Relaxed structures: MgCd4S5

Films of MgCd4S5 with (11-20) faces were cut to different thicknesses. Each has the bulk's composition, and bare surfaces. Indices refer to the conventional cell of the ordered crystal (R3m). On the cubic axes of the simpler crystal in which Mg and Cd aren't told apart, (11-20) is of the type {110}. The in-plane lattice was held at the bulk's, and all atoms relaxed.

MgCd4S5 (R3m), relaxed in HSE06 (VASP):
{"group": "R3m", "cell": {"a": 4.132, "c": 50.61}, "sites": [["Cd", "3a", 0, 0, 0.2011], ["Cd", "3a", 0, 0, 0.3991], ["Cd", "3a", 0, 0, 0.6022], ["Cd", "3a", 0, 0, 0.8001], ["Mg", "3a", 0, 0, 0.0002], ["S", "3a", 0, 0, 0.0485], ["S", "3a", 0, 0, 0.2514], ["S", "3a", 0, 0, 0.4495], ["S", "3a", 0, 0, 0.6526], ["S", "3a", 0, 0, 0.8504]]}

The (11-20) surface of MgCd4S5 (R3m), 4.1 Å film, relaxed in HSE06 (VASP):
20
Lattice="17.0371 0.0052 0 -1.0044 7.0865 0 0 0 15.0509" pbc="T T F"
S 8.892 2.646 6.302
S 1.817 4.055 6.335
S 11.906 5.5 6.302
S 4.87 6.884 6.305
S 15.99 1.218 6.468
Cd 6.666 1.984 7.15
Cd 13.728 0.565 7.204
Mg -0.292 3.344 7.171
Cd 9.684 4.83 7.155
Cd 2.643 6.238 7.155
Cd 13.226 4.108 7.847
Cd 10.186 1.287 7.895
Cd 3.145 2.695 7.896
Cd 6.164 5.527 7.901
Mg -0.794 6.888 7.88
S 15.488 4.761 8.583
S 2.319 0.512 8.716
S 12.408 1.956 8.749
S 5.372 3.341 8.746
S 8.39 6.189 8.749

The (11-20) surface of MgCd4S5 (R3m), 4.1 Å film, relaxed in PBEsol (Quantum ESPRESSO):
20
Lattice="16.8794 0.0003 0 -0.9971 7.0351 0 0 0 15.0509" pbc="T T F"
S 8.81 2.629 6.29
S 1.791 4.074 6.329
S 11.792 5.445 6.295
S 4.825 6.844 6.297
S 15.832 1.168 6.423
Cd 13.596 0.545 7.218
Cd 6.61 1.972 7.175
Mg -0.284 3.276 7.208
Cd 9.595 4.787 7.184
Cd 2.622 6.23 7.19
Cd 13.098 4.063 7.833
Mg -0.782 6.793 7.843
Cd 10.093 1.27 7.867
Cd 3.12 2.712 7.861
Cd 6.112 5.489 7.876
S 15.334 4.686 8.628
S 2.29 0.556 8.722
S 12.29 1.928 8.756
S 5.324 3.327 8.754
S 8.311 6.147 8.761

The (11-20) surface of MgCd4S5 (R3m), 4.1 Å film, relaxed in r2SCAN (VASP):
20
Lattice="17.021 0.0054 0 -1.0034 7.0792 0 0 0 15.0509" pbc="T T F"
S 8.88 2.653 6.282
S 1.822 4.045 6.329
S 11.878 5.514 6.287
S 4.874 6.871 6.288
S 15.968 1.213 6.475
Cd 13.703 0.575 7.227
Cd 6.667 1.973 7.161
Mg -0.286 3.334 7.176
Cd 9.669 4.829 7.172
Cd 2.657 6.221 7.168
Cd 13.202 4.114 7.824
Cd 10.17 1.289 7.879
Cd 3.159 2.681 7.883
Cd 6.165 5.512 7.89
Mg -0.787 6.874 7.875
S 15.466 4.753 8.576
S 2.324 0.505 8.722
S 12.379 1.975 8.763
S 5.376 3.331 8.762
S 8.379 6.193 8.769

The (11-20) surface of MgCd4S5 (R3m), 6.2 Å film, relaxed in HSE06 (VASP):
30
Lattice="17.0371 0.0052 0 -1.0044 7.0865 0 0 0 17.1018" pbc="T T F"
S 9.012 2.508 6.343
S 12.074 5.347 6.346
S 4.994 6.744 6.341
S 1.9 3.901 6.36
S 16.113 1.155 6.499
Cd 13.753 0.574 6.836
Cd 6.651 1.984 6.814
Cd 9.712 4.821 6.811
Cd 2.64 6.2 6.804
Mg -0.365 3.427 6.852
Mg 16.985 0.127 8.551
S 2.384 0.431 8.551
Cd 9.905 1.573 8.551
S 12.455 1.9 8.551
Cd 2.82 2.957 8.551
S 5.378 3.293 8.551
Cd 12.982 4.41 8.551
S 15.546 4.753 8.551
Cd 5.887 5.81 8.551
S 8.443 6.133 8.551
Cd 13.753 0.574 10.266
Cd 6.651 1.984 10.288
Mg -0.365 3.427 10.25
Cd 9.712 4.821 10.29
Cd 2.64 6.2 10.298
S 16.113 1.155 10.603
S 1.9 3.901 10.742
S 9.012 2.508 10.759
S 12.074 5.347 10.756
S 4.994 6.744 10.761

The (11-20) surface of MgCd4S5 (R3m), 6.2 Å film, relaxed in PBEsol (Quantum ESPRESSO):
30
Lattice="16.8794 0.0003 0 -0.9971 7.0351 0 0 0 17.1018" pbc="T T F"
S 8.933 2.48 6.341
S 11.962 5.296 6.345
S 4.965 6.691 6.338
S 1.905 3.869 6.352
S 15.961 1.126 6.478
Cd 13.625 0.552 6.889
Cd 6.597 1.961 6.872
Mg -0.369 3.405 6.855
Cd 9.626 4.768 6.866
Cd 2.638 6.145 6.855
Mg 16.814 0.131 8.551
S 2.369 0.446 8.551
Cd 9.792 1.575 8.551
S 12.32 1.897 8.551
Cd 2.773 2.957 8.551
S 5.311 3.288 8.551
Cd 12.838 4.391 8.551
S 15.378 4.718 8.551
Cd 5.818 5.785 8.551
S 8.351 6.102 8.551
Cd 13.625 0.552 10.213
Cd 6.597 1.961 10.23
Mg -0.369 3.405 10.247
Cd 9.626 4.768 10.236
Cd 2.638 6.145 10.247
S 15.961 1.126 10.624
S 1.905 3.869 10.75
S 8.933 2.48 10.761
S 11.962 5.296 10.757
S 4.965 6.691 10.764

The (11-20) surface of MgCd4S5 (R3m), 6.2 Å film, relaxed in r2SCAN (VASP):
30
Lattice="17.021 0.0054 0 -1.0034 7.0792 0 0 0 17.1018" pbc="T T F"
S 9.005 2.504 6.33
S 1.899 3.894 6.349
S 12.068 5.338 6.336
S 4.998 6.734 6.329
S 16.099 1.15 6.5
Cd 6.648 1.98 6.834
Mg -0.368 3.424 6.846
Cd 9.711 4.81 6.831
Cd 2.651 6.186 6.823
Cd 13.741 0.569 6.859
Mg 16.969 0.123 8.551
S 2.38 0.436 8.551
Cd 9.878 1.584 8.551
S 12.428 1.908 8.551
Cd 2.804 2.965 8.551
S 5.362 3.299 8.551
Cd 12.965 4.417 8.551
S 15.532 4.746 8.551
Cd 5.873 5.816 8.551
S 8.429 6.134 8.551
Cd 13.741 0.569 10.243
Cd 6.648 1.98 10.268
Mg -0.368 3.424 10.255
Cd 9.711 4.81 10.271
Cd 2.651 6.186 10.279
S 16.099 1.15 10.602
S 9.005 2.504 10.771
S 1.899 3.894 10.753
S 12.068 5.338 10.766
S 4.998 6.734 10.773

The (11-20) surface of MgCd4S5 (R3m), 8.2 Å film, relaxed in HSE06 (VASP):
40
Lattice="17.0371 0.0052 0 -1.0044 7.0865 0 0 0 19.1527" pbc="T T F"
S 9.016 2.517 6.281
S 1.902 3.913 6.304
S 12.062 5.361 6.289
S 4.962 6.758 6.28
S 16.115 1.143 6.5
Cd 6.698 1.944 6.904
Cd 9.741 4.791 6.911
Cd 2.647 6.179 6.913
Cd 13.777 0.539 6.951
Mg -0.307 3.379 6.979
Cd 9.975 1.508 8.375
Cd 2.918 2.888 8.36
Cd 13.041 4.355 8.379
Cd 5.938 5.744 8.363
Mg 17.009 0.074 8.47
S 2.394 0.404 8.628
S 12.493 1.875 8.627
S 5.434 3.254 8.612
S 15.574 4.718 8.622
S 8.462 6.103 8.606
S 16.076 1.174 10.531
S 8.964 2.56 10.546
S 1.892 3.947 10.524
S 11.991 5.418 10.525
S 4.932 6.797 10.54
Mg 16.506 3.617 10.683
Cd 13.543 0.812 10.774
Cd 6.44 2.201 10.79
Cd 9.472 5.052 10.778
Cd 2.416 6.432 10.793
Cd 10.244 1.247 12.242
Cd 3.149 2.636 12.239
Cd 13.275 4.082 12.202
Cd 6.196 5.487 12.248
Mg -0.81 6.922 12.174
S 15.612 4.686 12.652
S 2.404 0.369 12.848
S 12.564 1.818 12.864
S 5.464 3.215 12.872
S 8.514 6.061 12.872

The (11-20) surface of MgCd4S5 (R3m), 8.2 Å film, relaxed in PBEsol (Quantum ESPRESSO):
40
Lattice="16.8794 0.0003 0 -0.9971 7.0351 0 0 0 19.1527" pbc="T T F"
S 8.932 2.498 6.29
S 1.908 3.888 6.305
S 11.943 5.315 6.304
S 4.926 6.709 6.289
S 15.958 1.111 6.473
Cd 13.652 0.515 7.016
Cd 6.649 1.915 6.982
Mg -0.301 3.345 7.004
Cd 9.657 4.736 6.992
Cd 2.647 6.123 6.986
Cd 9.872 1.502 8.375
Cd 2.888 2.879 8.361
Cd 12.905 4.328 8.388
Cd 5.877 5.709 8.367
Mg 16.84 0.067 8.459
S 2.377 0.416 8.649
S 12.365 1.867 8.645
S 5.378 3.242 8.638
S 15.412 4.676 8.642
S 8.373 6.069 8.634
S 15.911 1.158 10.511
S 8.872 2.551 10.518
S 1.879 3.933 10.504
S 11.866 5.384 10.508
S 4.88 6.76 10.515
Mg 16.341 3.585 10.694
Cd 13.404 0.81 10.765
Cd 6.375 2.192 10.786
Cd 9.373 5.019 10.778
Cd 2.389 6.397 10.792
Cd 13.153 4.033 12.137
Mg -0.8 6.862 12.149
Cd 10.155 1.218 12.161
Cd 3.146 2.605 12.167
Cd 6.15 5.432 12.171
S 15.46 4.629 12.68
S 2.406 0.37 12.848
S 12.441 1.797 12.849
S 5.425 3.192 12.864
S 8.433 6.015 12.863

The (11-20) surface of MgCd4S5 (R3m), 8.2 Å film, relaxed in r2SCAN (VASP):
40
Lattice="17.021 0.0054 0 -1.0034 7.0792 0 0 0 19.1527" pbc="T T F"
S 9.008 2.515 6.268
S 1.902 3.911 6.291
S 12.049 5.354 6.277
S 4.96 6.752 6.267
S 16.096 1.138 6.508
Cd 6.703 1.932 6.939
Cd 9.741 4.775 6.947
Cd 2.659 6.164 6.948
Cd 13.763 0.527 6.986
Mg -0.307 3.375 6.972
Cd 9.959 1.513 8.366
Cd 2.913 2.892 8.35
Cd 13.029 4.356 8.37
Cd 5.927 5.743 8.354
Mg 16.991 0.072 8.476
S 2.389 0.41 8.64
S 12.473 1.88 8.644
S 5.425 3.256 8.625
S 15.561 4.712 8.619
S 8.447 6.103 8.619
S 16.063 1.172 10.533
S 8.949 2.563 10.534
S 1.887 3.949 10.512
S 11.972 5.42 10.509
S 4.923 6.795 10.528
Mg 16.489 3.612 10.677
Cd 13.531 0.817 10.783
Cd 6.429 2.204 10.799
Cd 9.457 5.052 10.787
Cd 2.411 6.431 10.803
Cd 10.243 1.235 12.206
Cd 3.161 2.625 12.205
Cd 13.262 4.067 12.166
Cd 6.201 5.472 12.214
Mg -0.809 6.915 12.181
S 15.594 4.677 12.645
S 2.404 0.372 12.862
S 12.55 1.815 12.876
S 5.462 3.212 12.886
S 8.506 6.054 12.885
